Ti4GaGe (P4/mmm)

This crystal was built from V4GaGe (P4/mmm) by replacing V by Ti.

We optimised the atoms and lattice with plane-wave r2SCAN in our DFT code, keeping the symmetry. For comparison we relaxed it with PBEsol (our DFT code).

Computing times, on virtual CPUs of a shared Intel Xeon server
Method | k-points | One run
r2SCAN (our DFT code) | 12×12×5 | 72 s on 1 CPU
PBEsol (our DFT code) | 12×12×5 | 36 s on 1 CPU
SCAN+rVV10 (VASP) | 12×12×5 | not given
rSCAN (GPAW) | 12×12×5 | not given
HSE06 (our DFT code) | 10×10×4 | 77 s on 4 CPUs
HISS+SOC (our DFT code) | 10×10×4 | 2.1 min on 16 CPUs
One run is the wall time to compute the 6-atom cell from scratch, at fixed geometry with those k-points, plus any analysis of its bands, orbitals and charges, which differs between methods.

The plasma energy is the unscreened one, from the bands' slopes on the Fermi surface, which was sampled on a fine grid of its own, and not on the k-mesh. It is not the plasmon's energy, which is shifted by transitions between bands. Among metals that have been measured, Drude fits to optical data mostly come within 10% of such values for simple and noble metals. They are up to about 40% lower for transition metals and their compounds, and lower still for strongly correlated ones. The mean over directions is a root mean square, and can be far from the value in any one direction: here the values in the basal plane and along c differ by a factor of up to 1.6. The resistivity is only the part that phonons cause in a perfect, ordered crystal, by the Boltzmann equation with harmonic phonons and no thermal expansion. In tests, half of 74 compounds measured 1.1 to 2 times r2SCAN's value, or 1.2 to 2.1 times PBEsol's, in part from their defects. A quarter measured more, carbides often several times as much, and a few about a third less than was computed. The mean over directions is the inverse of the mean conductivity, and is near a polycrystal's value.

Property | r2SCAN | PBEsol
Formation energy (eV/atom) | −0.458 | −0.468
Volume per atom (Å³) | 16.03 | 15.66
Resistivity from phonons at 300 K (mean over directions), in μΩ cm | 50.0 | 53.2
Drude plasma energy (mean over directions), in eV | 2.72 | 2.68

It has no band gap in r2SCAN, and the states at the Fermi level are mainly Ti d. It has none in HSE06 or HISS+SOC either.

At 0 K, r2SCAN finds no imaginary vibration in a supercell of 192 atoms, though the machine-learned potential MACE-MPA-0 finds it unstable against strain.

The crystal is tetragonal (P4/mmm). Its primitive cell in JSON:
{"lattice_angstrom": [[3.2828, 0.0, 0.0], [0.0, 3.2828, 0.0], [0.0, 0.0, 8.924]], "species": ["Ti", "Ti", "Ti", "Ti", "Ga", "Ge"], "fractional": [[0.0, 0.0, 0.3437], [0.0, 0.0, 0.6563], [0.5, 0.5, 0.1694], [0.5, 0.5, 0.8306], [0.0, 0.0, 0.0], [0.5, 0.5, 0.5]]}